Relaxed structures: LaCu2Si2

In LaCu2Si2, every Cu atom was replaced by Ni or Rh. Each began in the structure of LaCu2Si2, and the atoms and the lattice relaxed within its symmetry.

LaRh2Si2 (I4/mmm), relaxed in PBE (VASP):
{"group": "I4/mmm", "cell": {"a": 4.139, "c": 10.34}, "sites": [["La", "2a", 0, 0, 0], ["Rh", "4d", 0, 0.5, 0.25], ["Si", "4e", 0, 0, 0.3721]]}

LaRh2Si2 (I4/mmm), held on the lattice of LaCu2Si2, relaxed in PBEsol (our DFT code):
{"group": "I4/mmm", "cell": {"a": 4.102, "c": 9.848}, "sites": [["La", "2a", 0, 0, 0], ["Rh", "4d", 0, 0.5, 0.25], ["Si", "4e", 0, 0, 0.3747]]}

LaRh2Si2 (I4/mmm), held on the lattice of LaCu2Si2, relaxed in PBE (VASP):
{"group": "I4/mmm", "cell": {"a": 4.156, "c": 9.983}, "sites": [["La", "2a", 0, 0, 0], ["Rh", "4d", 0, 0.5, 0.25], ["Si", "4e", 0, 0, 0.3743]]}

LaRh2Si2 (I4/mmm), held on the lattice of LaCu2Si2, relaxed in r2SCAN (our DFT code):
{"group": "I4/mmm", "cell": {"a": 4.145, "c": 9.915}, "sites": [["La", "2a", 0, 0, 0], ["Rh", "4d", 0, 0.5, 0.25], ["Si", "4e", 0, 0, 0.3732]]}
